Relaxed structures: Na2NiCl4

In Na2NiCl4, the spins of the Ni atoms were started parallel, alternating in sign from one plane of Ni to the next, or absent. Indices refer to the conventional cell of the ordered crystal (I41/amd). The atoms, the lattice and the sizes of the moments relaxed in each state.

Na2NiCl4 (I41/amd), spins ferromagnetic, relaxed in PBEsol:
{"group": "I4_1/amd", "origin": 2, "cell": {"a": 7.771, "c": 10.462}, "sites": [["Cl", "16h", 0, 0.0034, 0.2656], ["Na", "8c", 0, 0, 0], ["Ni", "4b", 0, 0.25, 0.375]]}

Na2NiCl4 (I41/amd), spins alternating (001) planes, relaxed in PBEsol:
{"group": "I4_1/amd", "origin": 2, "cell": {"a": 7.775, "c": 10.447}, "sites": [["Cl", "16h", 0, 0.003, 0.7659], ["Na", "8d", 0, 0, 0.5], ["Ni", "4a", 0, 0.25, 0.875]]}

Na2NiCl4 (I41/amd), no spin, relaxed in PBEsol:
{"group": "I4_1/amd", "origin": 2, "cell": {"a": 7.946, "c": 9.135}, "sites": [["Cl", "16h", 0, 0.0175, 0.6919], ["Na", "8c", 0, 0, 0], ["Ni", "4b", 0, 0.25, 0.375]]}
